MgHg4S5 (R3m)

The starting structure is that of CdZn4Se5 (R3m), with Se replaced by S and Zn replaced by Hg and Cd replaced by Mg.

Method
Structure relaxed by PBE in the program VASP. Relaxed separately: the machine-learned potential PET-OMAD-S.

Computing times, on virtual CPUs of a shared server
Method | k-points | One run
PBE (VASP) | 7×7×7 | 6.6 min on 1 CPU
PET-OMAD-S | n/a | under 1 s on 1 CPU
One run is the wall time to compute the 10-atom cell from scratch, at fixed geometry with those k-points, plus any analysis of its bands, orbitals and charges, which differs between methods.

The formation energy's elemental references include the S8 molecule.

Structure
data_MgHg4S5
_symmetry_space_group_name_H-M 'R3m'
_symmetry_Int_Tables_number 160
_cell_length_a 4.206
_cell_length_b 4.206
_cell_length_c 51.28
_cell_angle_alpha 90
_cell_angle_beta 90
_cell_angle_gamma 120
loop_
_atom_site_label
_atom_site_fract_x
_atom_site_fract_y
_atom_site_fract_z
Mg1 0 0 0.9993
S1 0 0 0.0475
S2 0 0 0.4486
S3 0 0 0.8499
S4 0 0 0.2513
S5 0 0 0.6531
Hg1 0 0 0.398
Hg2 0 0 0.7993
Hg3 0 0 0.2007
Hg4 0 0 0.6024

Mg has 4 S at 2.47 to 2.52 Å; Hg has 4 S at 2.58 to 2.60 Å.

Properties
Property | PBE | PET-OMAD-S
Formation energy (eV/atom) | −0.376 | −0.432
Volume per atom (Å³) | 26.18 | 24.74
Bulk modulus (GPa) | 51 | 58
Shear modulus (GPa) | 16 | 15
Highest TO phonon at Γ (cm⁻¹) | 338 | 350

It has no band gap in PBE.

Stability
At 0 K, PBE finds no imaginary vibration at the zone centre.